Relaxed structures: Au8Ga2Sb

Films of Au8Ga2Sb with (110) faces were cut to different thicknesses. Each has the bulk's composition, and bare surfaces. Indices refer to the conventional cell of the ordered crystal (C2/m). The in-plane lattice was held at the bulk's, and all atoms relaxed.

The (110) surface of Au8Ga2Sb (C2/m), 3.7 Å film, relaxed in PBEsol:
11
Lattice="6.5498 -0.0001 0 -2.169 8.0165 0 0 0 16.3609" pbc="T T F"
Au -0.859 4.186 6.853
Ga 1.292 5.347 7.095
Au 3.633 5.922 7.065
Au -0.497 7.116 7.22
Au 1.957 7.979 7.784
Sb 0 0.918 8.18
Au 2.423 1.873 8.576
Au 4.878 2.736 9.141
Au 0.748 3.93 9.296
Ga 3.089 4.505 9.266
Au -1.31 5.666 9.508

The (110) surface of Au8Ga2Sb (C2/m), 7.5 Å film, relaxed in PBEsol:
22
Lattice="6.5498 -0.0001 0 -2.169 8.0165 0 0 0 20.086" pbc="T T F"
Au 0.887 7.696 6.918
Ga 0.965 5.184 6.966
Sb 0.875 1.457 7.134
Au 3.341 4.89 7.758
Au -0.758 3.501 7.885
Au 3.368 2.145 8.119
Au 3.359 7.83 8.147
Au -0.963 6.265 8.681
Ga 1.217 7.427 9.638
Au 1.061 4.632 9.662
Au 1.287 0.91 9.878
Au 5.263 1.843 10.208
Ga 3.164 3.343 10.448
Au 3.32 6.138 10.424
Au -1.206 4.505 11.405
Au 1.022 2.94 11.939
Au 3.181 0.608 11.967
Au -1.411 7.269 12.201
Au 1.04 5.88 12.328
Sb 5.675 1.297 12.952
Ga 3.416 5.586 13.12
Au 3.494 3.074 13.168

The (110) surface of Au8Ga2Sb (C2/m), 11.2 Å film, relaxed in PBEsol:
33
Lattice="6.5498 -0.0001 0 -2.169 8.0165 0 0 0 23.8111" pbc="T T F"
Sb 0.633 2.146 6.538
Au 3.487 5.836 7.291
Au 3.004 3.171 7.534
Au -0.817 4.171 7.543
Au 2.903 0.441 7.593
Ga 1.04 5.872 7.677
Au 5.664 0.418 8.015
Au -1.034 6.68 9.119
Au 1.05 2.052 9.298
Au 4.828 2.495 9.651
Ga 3.561 4.892 9.681
Ga 2.976 0.292 10.157
Au 1.094 5.324 10.398
Au 3.236 7.318 10.67
Au 2.671 3.007 11.28
Au 5.2 4.484 11.741
Sb 0 1.836 11.906
Au -0.819 7.204 12.07
Au 3.879 0.664 12.531
Au 1.145 4.369 13.141
Au 3.286 6.364 13.413
Ga 3.574 3.379 13.654
Ga 0.819 6.796 14.13
Au 1.722 1.176 14.16
Au 5.5 1.619 14.513
Au -1.135 5.008 14.692
Au 0.885 3.253 15.797
Ga 3.341 5.816 16.134
Au 3.646 3.231 16.218
Au 3.546 0.5 16.277
Au -1.352 7.517 16.268
Au 0.894 5.852 16.52
Sb 5.916 1.525 17.273
